Trigonal RbCa2BO3Br2 from first principles

This crystal was built from RbZn2BO3Br2 (R32) by replacing Zn by Ca.

Method
Our DFT code relaxed the cell in r2SCAN, with our DFT code's soft PAW datasets, plane waves to 500 eV, Gaussian smearing of 0.02 eV. That geometry also served for the hybrid HSE06 (VASP). A copy was also relaxed with PBEsol (our DFT code) and the machine-learned potential SevenNet-l3i5.

Computing times, on virtual CPUs of a shared AMD EPYC server
Method | k-points | One run
r2SCAN (our DFT code) | 6×6×6 | 59 s on 1 CPU
PBEsol (our DFT code) | 6×6×6 | 35 s on 1 CPU
PBEsol0 (VASP) | 3×3×3 | not given
HSE06 (VASP) | 3×3×3 | not given
SevenNet-l3i5 | n/a | under 1 s on 1 CPU
One run is the wall time to compute the 9-atom cell from scratch, at fixed geometry with those k-points, plus any analysis of its bands, orbitals and charges, which differs between methods.

The formation energy's elemental references include the Br2 molecule.

Structure
The crystal is trigonal (R32). Its primitive cell in POSCAR format:
RbCa2BO3Br2
1.0
5.2358 0 0
-2.6179 -4.5343 0
0 3.0229 -11.1845
B O Ca Br Rb
1 3 2 2 1
Direct
0.5 0 0.5
0.7634 0 0.5
0.2366 0.7366 0.5
0.5 0.2634 0.5
0.802 0.604 0.4059
0.198 0.396 0.5941
0.7182 0.4365 0.1547
0.2818 0.5635 0.8453
0 0 0

Rb has 6 Br at 3.48 Å; Ca has 1 Br at 2.81 and 3 O at 2.22 Å; B has 3 O at 1.38 Å.

Properties
Property | r2SCAN | HSE06 | PBEsol | SevenNet-l3i5
Band gap (eV) | 4.48 | 5.41 | 4.04 | n/a
Formation energy (eV/atom) | −2.679 | n/a | −2.503 | −2.484
Volume per atom (Å³) | 29.50 | n/a | 28.91 | 30.54
Bulk modulus (GPa) | n/a | n/a | 22 | 10
Harmonic-mean electron mass (m_e) | 0.516 | n/a | 0.498 | n/a
Mean electronic permittivity | 2.25 | n/a | 2.37 | n/a
Shear modulus (GPa) | n/a | n/a | 5 | 5

In r2SCAN the gap is nearly direct; the valence edge is mainly O p; the conduction edge is mainly Ca s and Rb s.

Stability
At 0 K, r2SCAN finds a vibration that is very soft or unstable, though local-orbital LDA in the program CP2K finds no imaginary vibration at the zone centre.